Relaxed structures: Cd2SSe

In Cd2SSe, a fraction x of the S atoms was replaced by Te. Every composition used one cell of 8 atoms with 2 of these sites, and the atoms and the lattice relaxed.

Cd4TeSSe2 (Cm), relaxed in PBE (VASP):
{"group": "Cm", "cell": {"a": 16.313, "b": 4.415, "c": 7.635, "beta": 117.9}, "sites": [["Cd", "2a", 0.2501, 0.5, 0.4051], ["Cd", "2a", 0.2621, 0, 0.94], ["Cd", "2a", 0.491, 0, 0.8343], ["Cd", "2a", 0.495, 0.5, 0.3191], ["S", "2a", 0.315, 0.5, 0.1491], ["Se", "2a", 0.061, 0.5, 0.2272], ["Se", "2a", 0.3062, 0, 0.6378], ["Te", "2a", 0.0656, 0, 0.7335]]}

Cd2TeSe (Cm), relaxed in PBE (VASP):
{"group": "Cm", "cell": {"a": 16.772, "b": 4.539, "c": 7.836, "beta": 117.85}, "sites": [["Cd", "2a", 0.0075, 0, 0.328], ["Cd", "2a", 0.249, 0.5, 0.4234], ["Cd", "2a", 0.2498, 0, 0.9067], ["Cd", "2a", 0.4918, 0, 0.8396], ["Se", "2a", 0.0653, 0.5, 0.2307], ["Se", "2a", 0.3084, 0, 0.6407], ["Te", "2a", 0.0585, 0, 0.7289], ["Te", "2a", 0.3157, 0.5, 0.1478]]}
